Orthorhombic Hf3Nb2Pt from first principles

Hf3Nb2Pt was modelled from Nb5Pt (Cmmm) by replacing 60% of the Nb by Ta in an ordered pattern, then replacing Ta by Hf.

We optimised the atoms and lattice with plane-wave r2SCAN in VASP, keeping the symmetry. For comparison we relaxed it with PBEsol (GPAW) and the machine-learned potential SevenNet-l3i5.

Computing times, on virtual CPUs of a shared Intel Xeon server
Method | k-points | One run
r2SCAN (VASP) | 9×9×12 | not given
r2SCAN (GPAW) | 9×9×12 | 6.5 min on 8 CPUs
PBEsol (GPAW) | 9×9×12 | 2.6 min on 8 CPUs
SevenNet-l3i5 | n/a | under 1 s on 1 CPU
One run is the wall time to compute the 6-atom cell from scratch, at fixed geometry with those k-points, plus any analysis of its bands, orbitals and charges, which differs between methods.

The density of states is a broadened average over interpolated bands, and can be 20% or more from the value at the Fermi level itself.

Property | Method and value
Formation energy (eV/atom) | r2SCAN gives −0.361, PBEsol gives −0.325, SevenNet-l3i5 gives −0.341
Volume per atom (Å³) | r2SCAN gives 19.03, PBEsol gives 18.61, SevenNet-l3i5 gives 19.49
Bulk modulus (GPa) | SevenNet-l3i5 gives 145
Density of states at E_F (states/eV per atom) | r2SCAN gives 1.05, PBEsol gives 1.15

It has no band gap in r2SCAN, and the states at the Fermi level are mainly Nb d and Hf d.

At 0 K, SevenNet-l3i5 finds no imaginary vibration in a supercell of 24 atoms.

The crystal is orthorhombic (Cmmm). Its primitive cell in POSCAR format:
Hf3Nb2Pt
1.0
2.3321 -7.0863 0
2.3321 7.0863 0
0 0 3.4538
Hf Nb Pt
3 2 1
Direct
0 0 0
0.6617 0.3383 0
0.3383 0.6617 0
0.8254 0.1746 0.5
0.1746 0.8254 0.5
0.5 0.5 0.5